Relaxed structures: Ba2HfS4

In Ba2HfS4, every Ba atom was replaced by Ca or Sr. Each began in the structure of Ba2HfS4, and the atoms and the lattice relaxed within its symmetry.

Ba2HfS4 (I4/mmm), relaxed in optPBE-vdW (VASP):
{"group": "I4/mmm", "cell": {"a": 4.962, "c": 15.849}, "sites": [["Ba", "4e", 0, 0, 0.3577], ["Hf", "2a", 0, 0, 0], ["S", "4c", 0, 0.5, 0], ["S", "4e", 0, 0, 0.1627]]}

Ba2HfS4 (I4/mmm), relaxed in PBE0 (VASP):
{"group": "I4/mmm", "cell": {"a": 4.928, "c": 15.732}, "sites": [["Ba", "4e", 0, 0, 0.3579], ["Hf", "2a", 0, 0, 0], ["S", "4c", 0, 0.5, 0], ["S", "4e", 0, 0, 0.1619]]}

Ca2HfS4 (I4/mmm), unstable to distortion according to a learned potential, relaxed in optPBE-vdW (VASP):
{"group": "I4/mmm", "cell": {"a": 4.903, "c": 14.395}, "sites": [["Ca", "4e", 0, 0, 0.3607], ["Hf", "2a", 0, 0, 0], ["S", "4c", 0, 0.5, 0], ["S", "4e", 0, 0, 0.1752]]}

Ca2HfS4 (I4/mmm), unstable to distortion according to a learned potential, relaxed in PBE0 (VASP):
{"group": "I4/mmm", "cell": {"a": 4.867, "c": 14.361}, "sites": [["Ca", "4e", 0, 0, 0.3598], ["Hf", "2a", 0, 0, 0], ["S", "4c", 0, 0.5, 0], ["S", "4e", 0, 0, 0.1739]]}

Sr2HfS4 (I4/mmm), unstable to distortion according to a learned potential, relaxed in optPBE-vdW (VASP):
{"group": "I4/mmm", "cell": {"a": 4.915, "c": 15.176}, "sites": [["Hf", "2a", 0, 0, 0], ["S", "4c", 0, 0.5, 0], ["S", "4e", 0, 0, 0.1684], ["Sr", "4e", 0, 0, 0.3587]]}

Sr2HfS4 (I4/mmm), unstable to distortion according to a learned potential, relaxed in PBE0 (VASP):
{"group": "I4/mmm", "cell": {"a": 4.881, "c": 15.076}, "sites": [["Hf", "2a", 0, 0, 0], ["S", "4c", 0, 0.5, 0], ["S", "4e", 0, 0, 0.1676], ["Sr", "4e", 0, 0, 0.3585]]}

Sr2HfS4 (I4/mmm), held on the lattice of Ba2HfS4, relaxed in optPBE-vdW (VASP):
{"group": "I4/mmm", "cell": {"a": 4.962, "c": 15.849}, "sites": [["Hf", "2a", 0, 0, 0], ["S", "4c", 0, 0.5, 0], ["S", "4e", 0, 0, 0.1652], ["Sr", "4e", 0, 0, 0.3567]]}

Sr2HfS4 (I4/mmm), held on the lattice of Ba2HfS4, relaxed in PBE0 (VASP):
{"group": "I4/mmm", "cell": {"a": 4.928, "c": 15.732}, "sites": [["Hf", "2a", 0, 0, 0], ["S", "4c", 0, 0.5, 0], ["S", "4e", 0, 0, 0.1642], ["Sr", "4e", 0, 0, 0.3568]]}
